Trigonal SnBiBr from first principles

SnBiBr was derived from SnAsBr (P3m1; itself made from ZrSe2 by substitution) by replacing As by Bi.

Method
The geometry is from r2SCAN+D3(BJ) (VASP, 450 eV cutoff) under symmetry constraints. Values from PBE+D3(BJ) (GPAW) and optB88-vdW (VASP) follow a separate relaxation.

Computing times, on virtual CPUs of a shared server
Method | k-points | One run
r2SCAN+D3(BJ) (VASP) | 12×12×7 | not given
r2SCAN+D3(BJ) (GPAW) | 12×12×7 | 81 s on 8 CPUs
optB88-vdW (VASP) | 12×12×7 | not given
r2SCAN (VASP) | 12×12×7 | not given
One run is the wall time to compute the 3-atom cell from scratch, at fixed geometry with those k-points, plus any analysis of its bands, orbitals and charges, which differs between methods.

A machine-learned potential finds that this structure, once disturbed, distorts and gains at least 116 meV per atom. The density of states is a broadened average over interpolated bands, and can be 20% or more from the value at the Fermi level itself. The orbitals' densities at the program's own Fermi level add up to more than the r2SCAN+D3(BJ) density of states. Two such values in three are over 10% too low, and some by half. The formation energy's elemental references include the Br2 molecule. The Fermi velocity is from interpolated bands, which at times puts it 10 to 20% too low.

Properties
Method | Formation energy (eV/atom) | Volume per atom (Å³) | Density of states at E_F (states/eV per atom) | Mean Fermi velocity (10⁵ m/s)
r2SCAN+D3(BJ) | −0.182 | 33.88 | 0.27 | 3.5
PBE+D3(BJ) | −0.191 | 33.25 | 0.44 | 3.7
optB88-vdW | n/a | 34.62 | 0.43 | 3.6

It has no band gap in r2SCAN+D3(BJ), and the states at the Fermi level are mainly Bi p, Br p and Sn p.

Stability
At 0 K, local-orbital LDA in the program CP2K finds no imaginary vibration at the zone centre.

Structure
The crystal is trigonal (P3m1). Its primitive cell in POSCAR format:
SnBiBr
1.0
4.4733 0 0
-2.2366 3.874 0
0 0 5.8651
Bi Br Sn
1 1 1
Direct
0 0 0.7309
0.6667 0.3333 0.3126
0.3333 0.6667 0.9566